P2SiWO8 (Pm)

This crystal was built from Sb2SiWO8 (Pm; itself made from SbAsO4 by substitution) by replacing Sb by P.

Method
VASP relaxed the cell in rev-vdW-DF2, with PBE PAW potentials (O, Si, P, W_sv), a 520 eV cutoff, Gaussian smearing of 0.02 eV. That geometry also served for the hybrid PBE0@PBE (GPAW).

Computing times, on virtual CPUs of a shared server
Method | k-points | One run
rev-vdW-DF2 (VASP) | 5×4×5 | not given
PBE0@PBE (GPAW) | 3×2×3 | 5.8 min on 2 CPUs
One run is the wall time to compute the 12-atom cell from scratch, at fixed geometry with those k-points, plus any analysis of its bands, orbitals and charges, which differs between methods.

The cell's proportions changed by 46% as it relaxed. A machine-learned potential finds that this structure, once disturbed, distorts and gains at least 182 meV per atom. The PBE0@PBE k-mesh misses a band edge, which was reached by a step of 0.45 eV along the rev-vdW-DF2 bands. Spin-orbit coupling is left out of the properties listed below, though the crystal holds W. The formation energy's elemental references include orthorhombic P.

Structure
The crystal is monoclinic, Pm (No. 6), with a = 4.740 Å, b = 6.609 Å, c = 4.893 Å, β = 102.1°. Its sites are O 2c (0.677, 0.291, 0.787), 2c (0.305, 0.215, 0.272), 1b (0.207, 1/2, 0.916), 1a (0.837, 0, 0.061), 1b (0.989, 1/2, 0.339), 1a (0.001, 0, 0.600); Si 1a (0.141, 0, 0.305); P 1b (0.309, 1/2, 0.260), 1a (0.709, 0, 0.735); W 1b (0.843, 1/2, 0.667).

Properties
Property | rev-vdW-DF2 | PBE0@PBE
Band gap (eV) | 1.01 | 2.97
Formation energy (eV/atom) | −1.896 | n/a
Volume per atom (Å³) | 12.49 | n/a
Harmonic-mean electron mass (m_e) | 2.391 | n/a

In rev-vdW-DF2 the gap is indirect; the valence edge is mainly O p and P s; the conduction edge is mainly W d and O p.